Relaxed structures: NbW2Mo

The amount of Ta in NbW2Mo was varied, by putting it in place of one Nb atom in cells of 32 and 16 atoms. In each cell the atoms and the lattice relaxed.

Ta substituting for Nb in NbW2Mo (Pmmm), 12.5% Ta, relaxed in PBEsol:
{"group": "Immm", "cell": {"a": 8.942, "b": 9.019, "c": 12.675}, "sites": [["Mo", "8m", 0.2497, 0.5, 0.3749], ["Mo", "8m", 0.2499, 0, 0.375], ["Nb", "2b", 0, 0.5, 0.5], ["Nb", "2c", 0, 0, 0.5], ["Nb", "2d", 0, 0.5, 0], ["Nb", "4i", 0, 0, 0.2498], ["Nb", "4j", 0, 0.5, 0.25], ["Ta", "2a", 0, 0, 0], ["W", "8k", 0.25, 0.25, 0.25], ["W", "8l", 0, 0.2499, 0.3751], ["W", "8l", 0, 0.2502, 0.1251], ["W", "8n", 0.2497, 0.2497, 0]]}

Ta substituting for Nb in NbW2Mo (Pmmm), 25% Ta, relaxed in PBEsol:
{"group": "Fmmm", "cell": {"a": 8.941, "b": 9.004, "c": 12.694}, "sites": [["Mo", "16n", 0.2497, 0, 0.3749], ["Nb", "4b", 0, 0, 0.5], ["Nb", "8i", 0, 0, 0.2495], ["Ta", "4a", 0, 0, 0], ["W", "8e", 0.25, 0.25, 0], ["W", "8f", 0.25, 0.25, 0.25], ["W", "16m", 0, 0.2497, 0.3749]]}
